Relaxed structures: CoNi3Si8

One point defect at a time was put into CoNi3Si8: Si vacancy; Ni interstitial. The perfect cell has 24 atoms. Its lattice was held, and the atoms relaxed.

A neutral Ni interstitial in CoNi3Si8 (Pm-3m), 24-atom cell, relaxed in PBEsol (Quantum ESPRESSO):
{"group": "Fm-3m", "cell": {"a": 10.709}, "sites": [["Co", "8c", 0.25, 0.25, 0.25], ["Ni", "4b", 0, 0, 0.5], ["Ni", "24e", 0, 0, 0.2485], ["Si", "32f", 0.1255, 0.1255, 0.1255], ["Si", "32f", 0.1293, 0.1293, 0.3707]]}
